Relaxed structures: ZnS

Films of ZnS with (110) faces were cut to different thicknesses. Each has the bulk's composition, and bare surfaces. The in-plane lattice was held at the bulk's, and all atoms relaxed.

The (110) surface of ZnS (F-43m), 11.6 Å film, relaxed in PBE (GPAW):
12
Lattice="5.4402 0 0 0 3.8468 0 0 0 22.6294" pbc="T T F"
S 4.086 0 6.364
Zn 3.013 1.923 6.937
Zn 5.356 0 8.323
S 1.281 1.923 8.453
S 4.018 0 10.315
Zn 2.647 1.923 10.399
Zn 5.367 0 12.231
S 1.298 1.923 12.314
S 4.001 0 14.177
Zn 2.636 1.923 14.307
Zn 0.293 0 15.693
S 1.366 1.923 16.266

The (110) surface of ZnS (F-43m), 15.4 Å film, relaxed in PBE (GPAW):
16
Lattice="5.4402 0 0 0 3.8468 0 0 0 26.4811" pbc="T T F"
S 4.105 0 6.365
Zn 3.031 1.923 6.933
Zn 5.372 0 8.328
S 1.298 1.923 8.447
S 4.039 0 10.324
Zn 2.669 1.923 10.386
Zn 5.383 0 12.255
S 1.305 1.923 12.294
S 4.025 0 14.187
Zn 2.663 1.923 14.226
Zn 5.389 0 16.095
S 1.318 1.923 16.158
S 4.018 0 18.034
Zn 2.652 1.923 18.153
Zn 0.31 0 19.548
S 1.385 1.923 20.116
